Crystal record: HfNb2TiO8 (Imm2)

The starting structure is that of TiO2 (P4_2/mnm), with 1/2 of the Ti replaced by Nb and 1/4 of the Ti replaced by Hf in one ordered arrangement.

How was it computed?
Our DFT code relaxed the cell in r2SCAN, with our DFT code's soft PAW datasets, plane waves to 500 eV, Gaussian smearing of 0.1 eV. That geometry also served for the hybrid HSE06 (our DFT code). A copy was also relaxed with PBEsol (our DFT code).

Computing times, on virtual CPUs of a shared AMD EPYC server
Method | k-points | One run
r2SCAN (our DFT code) | 8×8×8 | 2.5 min on 1 CPU
r2SCAN (VASP) | 8×8×8 | not given
PBEsol (our DFT code) | 8×8×8 | 74 s on 1 CPU
SCAN+rVV10 (VASP) | 8×8×8 | not given
r2SCAN+rVV10 (our DFT code) | 8×8×8 | 66 s on 1 CPU
HSE06 (our DFT code) | 8×8×8 | 1.7 min on 12 CPUs
HISS (our DFT code) | 8×8×8 | 1.8 min on 12 CPUs
PBEsol+DMFT (w2dynamics) | 8×8×8 | not given
One run is the wall time to compute the 12-atom cell from scratch, at fixed geometry with those k-points, plus any analysis of its bands, orbitals and charges, which differs between methods. DMFT's k-points and times are for primitive cells, which can have fewer atoms, and one run covers its bands and all the iterations of its loop.

HSE06 tends to make a metal's bands too wide and its moments too large, so a GGA is often nearer to measurement. The density of states is a broadened average over interpolated bands, and can be 20% or more from the value at the Fermi level itself.

What does the calculation predict?
Property | r2SCAN | HSE06 | PBEsol
Formation energy (eV/atom) | −3.105 | n/a | −2.918
Volume per atom (Å³) | 11.69 | n/a | 11.58
Density of states within 0.4 eV of E_F (states/eV per atom) | 0.57 | 0.38 | 0.56
Highest phonon at Γ (cm⁻¹) | n/a | n/a | 697

It has no band gap in r2SCAN, and the states at the Fermi level are mainly Nb d and Ti d. It has none in HSE06 or HISS either. Dynamical mean-field theory (PBEsol+DMFT in w2dynamics; U = 3.1 eV and J = 0.48 eV on Nb d; U = 4.6 eV and J = 0.57 eV on Ti d; a static U of 8 eV on O p) describes the paramagnet at 600 K. Such results depend on U and J, and some true Mott insulators stay metals. The paramagnet is a metal whose quasiparticles are damped, so its mass enhancement is rough. It has a mass enhancement of 1.8 and unscreened d moments of up to 0.8 μB.

What is known of its stability?
At 0 K, PBEsol finds it unstable, with imaginary vibration at the zone centre (down to 56i cm⁻¹).

Where are the atoms?
The crystal is orthorhombic (Imm2). Its primitive cell in POSCAR format:
HfNb2TiO8
1.0
-3.3705 3.3707 3.0873
3.3705 -3.3707 3.0873
3.3705 3.3707 -3.0873
O Ti Nb Hf
8 1 2 1
Direct
0.7568 0.4575 0.7007
0.3069 0.5019 0.805
0.6969 0.5019 0.195
0.7568 0.0561 0.2993
0.2421 0.9416 0.6994
0.8057 0.998 0.8078
0.1902 0.998 0.1922
0.2421 0.5427 0.3006
0.7515 0.7515 0
0.9975 0.4975 0.5
0.2512 0.2512 0
0.5022 0.0022 0.5